Relaxed structures: CaCuP2

The outermost plane of Ca on both faces of a (100) film of CaCuP2 was replaced by Sr, Y or La. The film has 40 atoms in its cell. They relaxed, at the in-plane lattice that an earlier step gave it.

A (100) film of CaCuP2, about 10 Å thick (on the ordered crystal's own axes), relaxed in PBEsol:
40
Lattice="15.455 0 0 0 4.2775 0 0 0 21.161" pbc="T T F"
P 0.498 1.069 6.484
P 11.634 1.069 6.483
P 3.821 3.208 6.483
P 14.957 3.208 6.484
Cu 2.762 1.069 6.599
Cu 12.693 3.208 6.599
Ca 5.859 1.069 6.673
Ca 9.596 3.208 6.673
P 8.176 1.069 8.454
Ca 13.841 1.069 8.522
Ca 1.614 3.208 8.522
P 7.279 3.208 8.454
P 3.909 1.069 8.62
Cu 10.494 1.069 8.575
Cu 4.961 3.208 8.575
P 11.546 3.208 8.62
P 0.451 1.069 10.581
Cu 2.698 1.069 10.581
Ca 6.161 1.069 10.581
P 11.636 1.069 10.581
P 3.819 3.208 10.581
Ca 9.294 3.208 10.581
Cu 12.757 3.208 10.581
P 15.004 3.208 10.581
P 3.909 1.069 12.541
P 11.546 3.208 12.541
Cu 10.494 1.069 12.586
Ca 13.841 1.069 12.639
Ca 1.614 3.208 12.639
Cu 4.961 3.208 12.586
P 8.176 1.069 12.707
P 7.279 3.208 12.707
Ca 5.859 1.069 14.488
Ca 9.596 3.208 14.488
Cu 2.762 1.069 14.562
Cu 12.693 3.208 14.562
P 0.498 1.069 14.677
P 11.634 1.069 14.678
P 3.821 3.208 14.678
P 14.957 3.208 14.677

A (100) film of CaCuP2, about 10 Å thick (on the ordered crystal's own axes), with Sr for the outermost Ca, relaxed in PBEsol:
40
Lattice="15.455 0 0 0 4.2775 0 0 0 21.195" pbc="T T F"
P 0.485 1.069 6.501
Sr 5.904 1.069 6.476
P 11.718 1.069 6.52
P 3.737 3.208 6.52
Sr 9.551 3.208 6.476
P 14.97 3.208 6.501
Cu 2.721 1.069 6.635
Cu 12.734 3.208 6.635
P 8.189 1.069 8.494
P 7.266 3.208 8.494
P 3.915 1.069 8.619
Cu 10.504 1.069 8.581
Ca 13.854 1.069 8.566
Ca 1.601 3.208 8.566
Cu 4.951 3.208 8.581
P 11.54 3.208 8.619
P 0.458 1.069 10.598
Cu 2.711 1.069 10.598
Ca 6.156 1.069 10.598
P 11.632 1.069 10.598
P 3.823 3.208 10.598
Ca 9.3 3.208 10.598
Cu 12.744 3.208 10.598
P 14.997 3.208 10.598
P 3.915 1.069 12.576
Cu 10.504 1.069 12.614
Ca 13.854 1.069 12.629
Ca 1.601 3.208 12.629
Cu 4.951 3.208 12.614
P 11.54 3.208 12.576
P 8.189 1.069 12.701
P 7.266 3.208 12.701
Cu 2.721 1.069 14.56
Cu 12.734 3.208 14.56
P 0.485 1.069 14.694
Sr 5.904 1.069 14.719
P 11.718 1.069 14.675
P 3.737 3.208 14.675
Sr 9.551 3.208 14.719
P 14.97 3.208 14.694

A (100) film of CaCuP2, about 10 Å thick (on the ordered crystal's own axes), with Y for the outermost Ca, spin-polarized, relaxed in PBEsol:
40
Lattice="15.455 0 0 0 4.2775 0 0 0 21.195" pbc="T T F"
P 11.473 1.069 6.309
P 3.982 3.208 6.309
P 0.509 1.069 6.486
Cu 2.819 1.069 6.535
Cu 12.636 3.208 6.535
P 14.946 3.208 6.486
Y 5.822 1.069 6.754
Y 9.633 3.208 6.754
P 8.193 1.069 8.413
P 7.262 3.208 8.413
Ca 13.811 1.069 8.494
Ca 1.645 3.208 8.494
P 3.899 1.069 8.636
Cu 10.51 1.069 8.557
Cu 4.945 3.208 8.557
P 11.556 3.208 8.636
P 0.461 1.069 10.598
Cu 2.716 1.069 10.598
Ca 6.161 1.069 10.598
P 11.625 1.069 10.598
P 3.83 3.208 10.598
Ca 9.294 3.208 10.598
Cu 12.739 3.208 10.598
P 14.994 3.208 10.598
P 3.899 1.069 12.559
Cu 10.51 1.069 12.638
Cu 4.945 3.208 12.638
P 11.556 3.208 12.559
Ca 13.811 1.069 12.701
Ca 1.645 3.208 12.701
P 8.193 1.069 12.782
P 7.262 3.208 12.782
Y 5.822 1.069 14.441
Y 9.633 3.208 14.441
P 0.509 1.069 14.709
Cu 2.819 1.069 14.66
Cu 12.636 3.208 14.66
P 14.946 3.208 14.709
P 11.473 1.069 14.886
P 3.982 3.208 14.886

A (100) film of CaCuP2, about 10 Å thick (on the ordered crystal's own axes), with La for the outermost Ca, spin-polarized, relaxed in PBEsol:
40
Lattice="15.455 0 0 0 4.2775 0 0 0 21.195" pbc="T T F"
P 11.612 1.069 6.322
P 3.843 3.208 6.322
P 0.495 1.069 6.504
P 14.96 3.208 6.504
Cu 2.764 1.069 6.556
La 5.854 1.069 6.566
La 9.601 3.208 6.566
Cu 12.691 3.208 6.556
P 8.203 1.069 8.422
P 7.252 3.208 8.422
Cu 10.529 1.069 8.542
Ca 13.816 1.069 8.518
Ca 1.639 3.208 8.518
Cu 4.926 3.208 8.542
P 3.898 1.069 8.627
P 11.557 3.208 8.627
P 0.465 1.069 10.598
Cu 2.72 1.069 10.598
Ca 6.149 1.069 10.598
P 11.622 1.069 10.598
P 3.833 3.208 10.598
Ca 9.306 3.208 10.598
Cu 12.735 3.208 10.598
P 14.99 3.208 10.598
P 3.898 1.069 12.568
P 11.557 3.208 12.568
Cu 10.529 1.069 12.653
Ca 13.816 1.069 12.677
Ca 1.639 3.208 12.677
Cu 4.926 3.208 12.653
P 8.203 1.069 12.773
P 7.252 3.208 12.773
Cu 2.764 1.069 14.639
La 5.854 1.069 14.629
La 9.601 3.208 14.629
Cu 12.691 3.208 14.639
P 0.495 1.069 14.691
P 14.96 3.208 14.691
P 11.612 1.069 14.873
P 3.843 3.208 14.873
